Cd2Hg5S4Se3 (R3m)

This crystal was modelled from Be2Zn5S4Se3 (R3m; itself made from ZnS by substitution) by replacing Be by Cd, then replacing Zn by Hg.

The geometry is from r2SCAN (VASP, 450 eV cutoff) under symmetry constraints. Single-point runs followed with the hybrid HSE06 (VASP). Values from PBEsol (VASP) and the machine-learned potential PET-OMat-S follow a separate relaxation.

Computing times, on virtual CPUs of a shared Intel Xeon server
Method | k-points | One run
r2SCAN (VASP) | 7×7×7 | 6.1 min on 16 CPUs
PBEsol (VASP) | 7×7×7 | 3.3 min on 6 CPUs
HSE06 (VASP) | 4×4×4 | 54 min on 16 CPUs
PET-OMat-S | n/a | under 1 s on 1 CPU
One run is the wall time to compute the 14-atom cell from scratch, at fixed geometry with those k-points, plus any analysis of its bands, orbitals and charges, which differs between methods.

Spin-orbit coupling is left out of the properties listed below, though the crystal holds Hg. The formation energy's elemental references include the S8 molecule.

The crystal is trigonal (R3m). Its primitive cell in fractional coordinates:
a, b, c = 4.264, 4.264, 24.505 Å; α, β, γ = 94.99°, 90°, 120°
Cd 0.0004 0.0008 0.0012
Cd 0.8548 0.7097 0.5645
S 0.752 0.5039 0.2558
S 0.4648 0.9297 0.3945
S 0.1778 0.3557 0.5335
S 0.6065 0.213 0.8195
Hg 0.7169 0.4339 0.1508
Hg 0.4296 0.8591 0.2887
Hg 0.1425 0.285 0.4275
Hg 0.5715 0.143 0.7145
Hg 0.2842 0.5684 0.8526
Se 0.0367 0.0734 0.1101
Se 0.8913 0.7826 0.6739
Se 0.3209 0.6418 0.9627

Property | Method and value
Band gap (eV) | r2SCAN gives 0.00, HSE06 gives 0.37, PBEsol gives 0.00
Formation energy (eV/atom) | r2SCAN gives −0.361, PBEsol gives −0.289, PET-OMat-S gives −0.278
Volume per atom (Å³) | r2SCAN gives 27.43, PBEsol gives 26.77, PET-OMat-S gives 28.33
Bulk modulus (GPa) | PET-OMat-S gives 46

It has no band gap in r2SCAN.

At 0 K, PET-OMat-S finds no imaginary vibration in a supercell of 56 atoms.